Relaxed structures: AlH3

Films of AlH3 with (010) faces were cut to different thicknesses. Each has the bulk's composition, and bare surfaces. The in-plane lattice was held at the bulk's, and all atoms relaxed.

AlH3 (Pnnm), relaxed in PBE (ABINIT):
{"group": "Pnnm", "cell": {"a": 5.455, "b": 7.433, "c": 5.811}, "sites": [["Al", "2c", 0, 0.5, 0], ["Al", "4g", 0.2112, 0.5853, 0.5], ["H", "2a", 0, 0, 0], ["H", "4g", 0.0986, 0.3618, 0.5], ["H", "4g", 0.175, 0.3005, 0], ["H", "8h", 0.2013, 0.584, 0.2018]]}

The (010) surface of AlH3 (Pnnm), 3.7 Å film, relaxed in PBE (ABINIT):
12
Lattice="5.811 0 0 0 5.4549 0 0 0 15.9582" pbc="T T F"
H 2.905 1.697 6.767
H 1.581 3.878 6.945
H 4.23 3.878 6.945
H 0 2.134 6.951
Al 0 3.887 7.445
H 0 0 7.979
Al 2.905 2.727 7.979
Al 0 1.568 8.513
H 1.581 1.577 9.014
H 4.23 1.577 9.014
H 0 3.321 9.008
H 2.905 3.758 9.191

The (010) surface of AlH3 (Pnnm), 7.4 Å film, relaxed in PBE (ABINIT):
24
Lattice="5.811 0 0 0 5.4549 0 0 0 19.6674" pbc="T T F"
H 2.905 2.71 5.899
H 0 0.002 6.902
H 0 2.727 6.869
Al 2.905 2.727 7.486
Al 0 1.384 8.031
Al 0 4.075 8.027
H 1.743 1.523 8.066
H 4.068 1.523 8.066
H 1.744 3.936 8.054
H 4.067 3.936 8.054
H 0 0 9.19
H 0 2.731 9.19
H 2.905 0.004 10.477
H 2.905 2.728 10.477
H 1.161 1.209 11.613
H 4.65 1.209 11.613
Al 2.905 1.348 11.64
Al 2.905 4.112 11.636
H 1.162 4.25 11.601
H 4.649 4.25 11.601
Al 0 0 12.181
H 2.905 0 12.798
H 2.905 2.73 12.765
H 0 5.437 13.768

The (010) surface of AlH3 (Pnnm), 11.1 Å film, relaxed in PBE (ABINIT):
36
Lattice="5.811 0 0 0 5.4549 0 0 0 23.3766" pbc="T T F"
H 2.905 2.131 6.388
H 0 2.464 7.024
H 1.679 4.085 7.473
H 4.132 4.085 7.473
H 0 0.245 7.608
Al 0 4.031 7.697
Al 2.905 2.819 7.84
Al 0 1.64 8.611
H 1.703 1.769 8.625
H 4.108 1.769 8.625
H 0 3.359 9.234
H 2.905 3.703 9.453
H 0 0.813 10.102
H 2.905 0.532 10.661
Al 2.905 4.299 11.049
H 1.166 4.332 11.124
H 4.645 4.332 11.124
Al 0 0 11.688
H 2.905 2.727 11.688
H 1.166 1.123 12.252
H 4.645 1.123 12.252
Al 2.905 1.156 12.328
H 2.905 4.923 12.716
H 0 4.642 13.275
H 2.905 1.752 13.924
H 0 2.095 14.142
H 1.703 3.686 14.751
H 4.108 3.686 14.751
Al 0 3.815 14.766
Al 2.905 2.636 15.537
Al 0 1.424 15.679
H 0 5.21 15.769
H 1.679 1.37 15.904
H 4.132 1.37 15.904
H 0 2.991 16.352
H 2.905 3.324 16.989
